Relaxed structures: Sr2Ta2O7

Biaxial strain was applied to Sr2Ta2O7 in the (001) plane. Positive strain is tensile. The atoms and the rest of the lattice relaxed, so that the only stress is the imposed one.

Sr2Ta2O7 (Cmc21), relaxed in r2SCAN (VASP):
{"group": "Cmc2_1", "cell": {"a": 3.965, "b": 27.365, "c": 5.71}, "sites": [["O", "4a", 0, 0.047, 0.9997], ["O", "4a", 0, 0.1493, 0.4977], ["O", "4a", 0, 0.2925, 0.227], ["O", "4a", 0, 0.295, 0.7506], ["O", "4a", 0, 0.3991, 0.2484], ["O", "4a", 0, 0.4026, 0.7643], ["O", "4a", 0, 0.4983, 0.242], ["Sr", "4a", 0, 0.0533, 0.4997], ["Sr", "4a", 0, 0.2136, 0.9877], ["Ta", "4a", 0, 0.3404, 0.9937], ["Ta", "4a", 0, 0.4451, 0.4976]]}

Sr2Ta2O7 (Cmc21), relaxed in PBEsol (VASP):
{"group": "Cmc2_1", "cell": {"a": 3.953, "b": 27.282, "c": 5.686}, "sites": [["O", "4a", 0, 0.0468, 0.5008], ["O", "4a", 0, 0.1491, 0.0022], ["O", "4a", 0, 0.2922, 0.2716], ["O", "4a", 0, 0.2948, 0.7507], ["O", "4a", 0, 0.3988, 0.2518], ["O", "4a", 0, 0.4027, 0.7339], ["O", "4a", 0, 0.4979, 0.2611], ["Sr", "4a", 0, 0.0537, 0.9993], ["Sr", "4a", 0, 0.2145, 0.5121], ["Ta", "4a", 0, 0.3406, 0.5059], ["Ta", "4a", 0, 0.4453, 0.0022]]}

Sr2Ta2O7 (Cmc21), +1% biaxial strain in the (001) plane, relaxed in r2SCAN (VASP):
{"group": "Cmc2_1", "cell": {"a": 4.005, "b": 27.631, "c": 5.673}, "sites": [["O", "4a", 0, 0.0471, 0.5019], ["O", "4a", 0, 0.1495, 0.003], ["O", "4a", 0, 0.2937, 0.2688], ["O", "4a", 0, 0.2951, 0.747], ["O", "4a", 0, 0.4004, 0.2568], ["O", "4a", 0, 0.4023, 0.7392], ["O", "4a", 0, 0.499, 0.2572], ["Sr", "4a", 0, 0.0537, 0.0014], ["Sr", "4a", 0, 0.2143, 0.5083], ["Ta", "4a", 0, 0.3409, 0.505], ["Ta", "4a", 0, 0.4456, 0.0029]]}

Sr2Ta2O7 (Cmc21), +1% biaxial strain in the (001) plane, relaxed in PBEsol (VASP):
{"group": "Cmc2_1", "cell": {"a": 3.993, "b": 27.557, "c": 5.647}, "sites": [["O", "4a", 0, 0.0469, 0.5018], ["O", "4a", 0, 0.1493, 0.0027], ["O", "4a", 0, 0.2932, 0.2689], ["O", "4a", 0, 0.2952, 0.7497], ["O", "4a", 0, 0.3997, 0.2547], ["O", "4a", 0, 0.4028, 0.7353], ["O", "4a", 0, 0.4982, 0.2617], ["Sr", "4a", 0, 0.0541, 0.9996], ["Sr", "4a", 0, 0.2152, 0.5098], ["Ta", "4a", 0, 0.3411, 0.505], ["Ta", "4a", 0, 0.4458, 0.0025]]}

Sr2Ta2O7 (Cmc21), +2% biaxial strain in the (001) plane, relaxed in r2SCAN (VASP):
{"group": "Cmc2_1", "cell": {"a": 4.044, "b": 27.904, "c": 5.635}, "sites": [["O", "4a", 0, 0.0471, 0.5017], ["O", "4a", 0, 0.1496, 0.0029], ["O", "4a", 0, 0.2943, 0.2686], ["O", "4a", 0, 0.2959, 0.7483], ["O", "4a", 0, 0.4007, 0.2564], ["O", "4a", 0, 0.4029, 0.7378], ["O", "4a", 0, 0.4988, 0.2581], ["Sr", "4a", 0, 0.054, 0.001], ["Sr", "4a", 0, 0.2148, 0.5089], ["Ta", "4a", 0, 0.3415, 0.5051], ["Ta", "4a", 0, 0.446, 0.0028]]}

Sr2Ta2O7 (Cmc21), +2% biaxial strain in the (001) plane, relaxed in PBEsol (VASP):
{"group": "Cmc2_1", "cell": {"a": 4.032, "b": 27.83, "c": 5.61}, "sites": [["O", "4a", 0, 0.0471, 0.502], ["O", "4a", 0, 0.1495, 0.0029], ["O", "4a", 0, 0.2939, 0.2675], ["O", "4a", 0, 0.2957, 0.7498], ["O", "4a", 0, 0.4002, 0.2558], ["O", "4a", 0, 0.4031, 0.7353], ["O", "4a", 0, 0.4982, 0.2623], ["Sr", "4a", 0, 0.0546, 0.9999], ["Sr", "4a", 0, 0.2159, 0.5089], ["Ta", "4a", 0, 0.3416, 0.5046], ["Ta", "4a", 0, 0.4462, 0.0027]]}

Sr2Ta2O7 (Cmc21), +3% biaxial strain in the (001) plane, relaxed in r2SCAN (VASP):
{"group": "Cmc2_1", "cell": {"a": 4.084, "b": 28.178, "c": 5.6}, "sites": [["O", "4a", 0, 0.0472, 0.5025], ["O", "4a", 0, 0.1497, 0.0033], ["O", "4a", 0, 0.2953, 0.266], ["O", "4a", 0, 0.2962, 0.7472], ["O", "4a", 0, 0.4015, 0.2593], ["O", "4a", 0, 0.4029, 0.7397], ["O", "4a", 0, 0.4991, 0.2572], ["Sr", "4a", 0, 0.0544, 0.0019], ["Sr", "4a", 0, 0.2153, 0.5067], ["Ta", "4a", 0, 0.3419, 0.5044], ["Ta", "4a", 0, 0.4464, 0.0032]]}

Sr2Ta2O7 (Cmc21), +3% biaxial strain in the (001) plane, relaxed in PBEsol (VASP):
{"group": "Cmc2_1", "cell": {"a": 4.072, "b": 28.102, "c": 5.573}, "sites": [["O", "4a", 0, 0.0472, 0.5023], ["O", "4a", 0, 0.1497, 0.0028], ["O", "4a", 0, 0.2946, 0.2661], ["O", "4a", 0, 0.2962, 0.7499], ["O", "4a", 0, 0.4007, 0.2567], ["O", "4a", 0, 0.4034, 0.7356], ["O", "4a", 0, 0.4981, 0.2631], ["Sr", "4a", 0, 0.0551, 0], ["Sr", "4a", 0, 0.2163, 0.5081], ["Ta", "4a", 0, 0.342, 0.5041], ["Ta", "4a", 0, 0.4466, 0.0029]]}

Sr2Ta2O7 (Cmc21), +3% biaxial strain in the (001) plane, other dimensions held, relaxed in r2SCAN (VASP):
{"group": "Cmc2_1", "cell": {"a": 4.084, "b": 28.178, "c": 5.712}, "sites": [["O", "4a", 0, 0.0469, 0.5034], ["O", "4a", 0, 0.1489, 0.0041], ["O", "4a", 0, 0.2962, 0.7408], ["O", "4a", 0, 0.2964, 0.2662], ["O", "4a", 0, 0.4024, 0.7462], ["O", "4a", 0, 0.4027, 0.2624], ["O", "4a", 0, 0.4998, 0.7526], ["Sr", "4a", 0, 0.0537, 0.0039], ["Sr", "4a", 0, 0.2153, 0.5042], ["Ta", "4a", 0, 0.3425, 0.5041], ["Ta", "4a", 0, 0.4464, 0.0038]]}

Sr2Ta2O7 (Cmc21), +3% biaxial strain in the (001) plane, other dimensions held, relaxed in PBEsol (VASP):
{"group": "Cmc2_1", "cell": {"a": 4.072, "b": 28.102, "c": 5.686}, "sites": [["O", "4a", 0, 0.0469, 0.5044], ["O", "4a", 0, 0.1488, 0.0036], ["O", "4a", 0, 0.2959, 0.7417], ["O", "4a", 0, 0.2961, 0.2646], ["O", "4a", 0, 0.4023, 0.7456], ["O", "4a", 0, 0.4026, 0.2641], ["O", "4a", 0, 0.4998, 0.7533], ["Sr", "4a", 0, 0.0543, 0.0042], ["Sr", "4a", 0, 0.2165, 0.5027], ["Ta", "4a", 0, 0.3426, 0.5034], ["Ta", "4a", 0, 0.4466, 0.004]]}
